Relaxed structures: Cu3Sn

Biaxial strain was applied to Cu3Sn in the (001) plane. Positive strain is tensile. The atoms and the rest of the lattice relaxed, so that the only stress is the imposed one.

Cu3Sn (Pmmn), +1.2% biaxial strain in the (001) plane, relaxed in PBEsol (VASP):
{"group": "Pmmn", "origin": 2, "cell": {"a": 4.315, "b": 5.509, "c": 4.7}, "sites": [["Cu", "2b", 0.25, 0.75, 0.3025], ["Cu", "4e", 0.25, 0.002, 0.8427], ["Sn", "2a", 0.25, 0.25, 0.3399]]}

Cu3Sn (Pmmn), +2.4% biaxial strain in the (001) plane, relaxed in PBEsol (VASP):
{"group": "Pmmn", "origin": 2, "cell": {"a": 4.366, "b": 5.575, "c": 4.624}, "sites": [["Cu", "2b", 0.25, 0.75, 0.3061], ["Cu", "4e", 0.25, 0.0001, 0.8399], ["Sn", "2a", 0.25, 0.25, 0.3358]]}

Cu3Sn (Pmmn), +3.6% biaxial strain in the (001) plane, relaxed in PBEsol (VASP):
{"group": "Pmmn", "origin": 2, "cell": {"a": 4.417, "b": 5.64, "c": 4.561}, "sites": [["Cu", "2b", 0.25, 0.75, 0.3099], ["Cu", "4e", 0.25, 0.5027, 0.8379], ["Sn", "2a", 0.25, 0.25, 0.3326]]}

Cu3Sn (Pmmn), +3.6% biaxial strain in the (001) plane, relaxed in r2SCAN (VASP):
{"group": "Pmmn", "origin": 2, "cell": {"a": 4.44, "b": 5.675, "c": 4.582}, "sites": [["Cu", "2b", 0.25, 0.75, 0.3103], ["Cu", "4e", 0.25, 0.5018, 0.838], ["Sn", "2a", 0.25, 0.25, 0.3315]]}

Cu3Sn (Pmmn), +3.6% biaxial strain in the (001) plane, other dimensions held, relaxed in PBEsol (VASP):
{"group": "Pmmn", "origin": 2, "cell": {"a": 4.417, "b": 5.64, "c": 4.775}, "sites": [["Cu", "2b", 0.25, 0.75, 0.2984], ["Cu", "4e", 0.25, 0.0033, 0.8445], ["Sn", "2a", 0.25, 0.25, 0.3406]]}
